Relaxed structures: Co4Pt

Films of Co4Pt with (110) faces were cut to different thicknesses. Each has the bulk's composition, and bare surfaces. Indices refer to the conventional cell of the ordered crystal (I4/m). On the cubic axes of the simpler crystal in which Co and Pt aren't told apart, (110) is of the type {210}. The in-plane lattice was held at the bulk's, and all atoms relaxed.

The (110) surface of Co4Pt (I4/m), 4.0 Å film, spin-polarized, relaxed in PBEsol:
5
Lattice="3.5799 0 0 -1.79 4.001 0 0 0 16.2153" pbc="T T F"
Co 1.79 3.06 6.639
Co 0 1.63 7.341
Pt 1.79 0 8.108
Co 1.79 2.371 8.875
Co 0 0.941 9.577

The (110) surface of Co4Pt (I4/m), 8.0 Å film, spin-polarized, relaxed in PBEsol:
10
Lattice="3.5799 0 0 -1.79 4.001 0 0 0 20.2163" pbc="T T F"
Co 1.79 2.931 6.655
Co 0 1.624 7.392
Pt 1.79 0.033 8.023
Co 1.79 2.405 8.971
Co 0 0.831 9.734
Co 0 3.17 10.482
Co 1.79 1.596 11.246
Pt 1.79 3.968 12.193
Co 0 2.377 12.824
Co 1.79 1.07 13.561

The (110) surface of Co4Pt (I4/m), 12.0 Å film, spin-polarized, relaxed in PBEsol:
15
Lattice="3.5799 0 0 -1.79 4.001 0 0 0 24.2174" pbc="T T F"
Co 1.79 2.931 6.655
Co 0 1.624 7.385
Pt 1.79 0.03 8.02
Co 1.79 2.398 8.979
Co 0 0.851 9.722
Co 0 3.171 10.483
Co 1.79 1.605 11.269
Pt 0 0 12.109
Co 0 2.396 12.948
Co 1.79 0.83 13.735
Co 1.79 3.15 14.495
Co 0 1.603 15.238
Pt 0 3.971 16.197
Co 1.79 2.376 16.832
Co 0 1.07 17.562
